Crystal record: LuTb4Co2As (I4/mcm)

The starting structure is that of Lu5Pt2Sb (I4/mcm), with the Lu on one of its sites replaced by Tb, Pt replaced by Co, and Sb replaced by As.

VASP relaxed the atoms and the lattice in PBE, with PBE PAW potentials (Co, As, Tb_3, Lu_3), a 520 eV cutoff, Gaussian smearing of 0.1 eV and 5×5×5 k-points along the computed cell's own vectors. The spins are collinear and spin–orbit coupling is left out, so no moment has an orbital part. An atom's moment is the part within a sphere round it, so the atoms' moments needn't add up to the cell's.

Computing times, on virtual CPUs of a shared server
Method | k-points | Work | Runs | Total CPU time
PBE (VASP) | 5×5×5 | 1 cell of 16 atoms, relaxed | 5 | 5.4 h
A total includes any relaxation, mostly from another method's geometry, and further runs for band edges, spin states, other properties or references, whose cells and meshes can differ.

The 4f electrons of Tb are frozen in the core, as in Tb³⁺, so no computed moment includes theirs. By Hund's rules the free ion has 9 μB, from spin and orbit together, and a crystal's field can lower that. The PBE formation energy is against the pure elements, each relaxed by the same method, and has no fitted corrections. In a test on known compounds, such values lay typically 0.05 eV per atom from measured enthalpies, and over 0.18 in one case of ten. It doesn't show whether the crystal is stable against other compounds.

The crystal is tetragonal (I4/mcm). Its 16-atom cell in JSON:
{"lattice_angstrom": [[-3.7353, 3.7353, 6.4963], [3.7353, -3.7353, 6.4963], [3.7353, 3.7353, -6.4963]], "species": ["Co", "Co", "Co", "Co", "As", "As", "Tb", "Tb", "Tb", "Tb", "Tb", "Tb", "Tb", "Tb", "Lu", "Lu"], "fractional": [[0.1332, 0.6332, 0.7664], [0.8668, 0.3668, 0.2336], [0.6332, 0.8668, 0.5], [0.3668, 0.1332, 0.5], [0.25, 0.25, 0.0], [0.75, 0.75, 0.0], [0.8003, 0.3003, 0.824], [0.1997, 0.6997, 0.176], [0.4764, 0.9764, 0.176], [0.3003, 0.4764, 0.5], [0.0236, 0.1997, 0.5], [0.5236, 0.0236, 0.824], [0.6997, 0.5236, 0.5], [0.9764, 0.8003, 0.5], [0.0, 0.0, 0.0], [0.5, 0.5, 0.0]]}

Spin moments in μB, without the 4f electrons of Tb, in the same order of atoms:
PBE: 0.00 0.00 0.00 0.00 0.00 0.00 0.00 0.00 0.00 0.00 0.00 0.00 0.00 0.00 0.00 0.00

Net spin moment of the 16-atom cell, without the 4f electrons of Tb: PBE gives 0.00 μB
Formation energy: PBE gives −0.485 eV/atom
Volume: PBE gives 22.66 Å³ per atom

In PBE the state given has no atom with a moment of 0.1 μB or more, and no gap or one of under 0.1 eV. Its spins started with sizes of 2.5 μB on Co. The crystal was first relaxed from a start with parallel spins, and two other patterns of signs were then tried at that geometry. Both ended with much the same moments as the first. An order that wasn't tried may lie lower. The relaxation kept the symmetry of the atoms and their starting spins. Any distortions of under 0.02 Å were then averaged out.